Relaxed structures: NaCoO2

In NaCoO2, every Co atom was replaced by Sc, Mo or Rh. Each began in the structure of NaCoO2, and the atoms and the lattice relaxed within its symmetry.

NaCoO2 (R-3m), relaxed in LDA (ABINIT):
{"group": "R-3m", "cell": {"a": 2.857, "c": 15.053}, "sites": [["Co", "3b", 0, 0, 0.5], ["Na", "3a", 0, 0, 0], ["O", "6c", 0, 0, 0.2294]]}

NaRhO2 (R-3m), relaxed in PBE (CP2K):
{"group": "R-3m", "cell": {"a": 3.181, "c": 15.592}, "sites": [["Na", "3a", 0, 0, 0], ["O", "6c", 0, 0, 0.2321], ["Rh", "3b", 0, 0, 0.5]]}

NaMoO2 (R-3m), held on the lattice of NaCoO2, relaxed in PBEsol (Quantum ESPRESSO):
{"group": "R-3m", "cell": {"a": 2.888, "c": 15.425}, "sites": [["Mo", "3b", 0, 0, 0.5], ["Na", "3a", 0, 0, 0], ["O", "6c", 0, 0, 0.2477]]}
